Relaxed structures: LiZnN

Biaxial strain was applied to LiZnN in the (110) plane. Positive strain is tensile. The atoms and the rest of the lattice relaxed, so that the only stress is the imposed one.

LiZnN (F-43m), -0.8% biaxial strain in the (110) plane, relaxed in PBEsol (VASP):
{"group": "Imm2", "cell": {"a": 3.409, "b": 3.451, "c": 4.821}, "sites": [["Li", "2b", 0, 0.5, 0.7499], ["N", "2a", 0, 0, 0.0003], ["Zn", "2b", 0, 0.5, 0.2497]]}

LiZnN (F-43m), +0.8% biaxial strain in the (110) plane, relaxed in PBEsol (VASP):
{"group": "Imm2", "cell": {"a": 3.421, "b": 3.464, "c": 4.898}, "sites": [["Li", "2b", 0, 0.5, 0.2501], ["N", "2a", 0, 0, 0.9998], ["Zn", "2b", 0, 0.5, 0.7501]]}

LiZnN (F-43m), +1.6% biaxial strain in the (110) plane, relaxed in PBEsol (VASP):
{"group": "Imm2", "cell": {"a": 3.407, "b": 3.491, "c": 4.937}, "sites": [["Li", "2b", 0, 0.5, 0.7497], ["N", "2a", 0, 0, 0.0004], ["Zn", "2b", 0, 0.5, 0.2498]]}

LiZnN (F-43m), +1.6% biaxial strain in the (110) plane, other dimensions held, relaxed in PBEsol (VASP):
{"group": "Imm2", "cell": {"a": 3.436, "b": 3.491, "c": 4.937}, "sites": [["Li", "2b", 0, 0.5, 0.7498], ["N", "2a", 0, 0, 0.0002], ["Zn", "2b", 0, 0.5, 0.25]]}
